Relaxed structures: MgHgTe10

In MgHgTe10, every Te atom was replaced by O or Se. Each began in the structure of MgHgTe10, and the atoms and the lattice relaxed within its symmetry.

MgHgTe10 (C2/m), unstable to distortion according to a learned potential, relaxed in PBEsol (VASP):
{"group": "C2/m", "cell": {"a": 10.882, "b": 8.038, "c": 9.002, "beta": 105.12}, "sites": [["Hg", "2a", 0, 0, 0], ["Mg", "2c", 0, 0, 0.5], ["Te", "4i", 0.091, 0.5, 0.3786], ["Te", "4i", 0.1663, 0, 0.2797], ["Te", "4i", 0.183, 0.5, 0.1172], ["Te", "8j", 0.1102, 0.243, 0.7468]]}

MgHgO10 (C2/m), unstable to distortion according to a learned potential, relaxed in PBEsol (VASP):
{"group": "C2/m", "cell": {"a": 7.309, "b": 5.421, "c": 6.943, "beta": 102.88}, "sites": [["Hg", "2a", 0, 0, 0], ["Mg", "2c", 0, 0, 0.5], ["O", "4i", 0.0382, 0.5, 0.3153], ["O", "4i", 0.1229, 0.5, 0.1778], ["O", "4i", 0.1513, 0, 0.286], ["O", "8j", 0.1167, 0.2668, 0.7144]]}

MgHgSe10 (C2/m), unstable to distortion according to a learned potential, relaxed in PBEsol (VASP):
{"group": "C2/m", "cell": {"a": 9.791, "b": 7.319, "c": 8.456, "beta": 105.34}, "sites": [["Hg", "2a", 0, 0, 0], ["Mg", "2c", 0, 0, 0.5], ["Se", "4i", 0.0774, 0.5, 0.3606], ["Se", "4i", 0.1666, 0, 0.28], ["Se", "4i", 0.1886, 0.5, 0.1445], ["Se", "8j", 0.113, 0.2467, 0.7425]]}
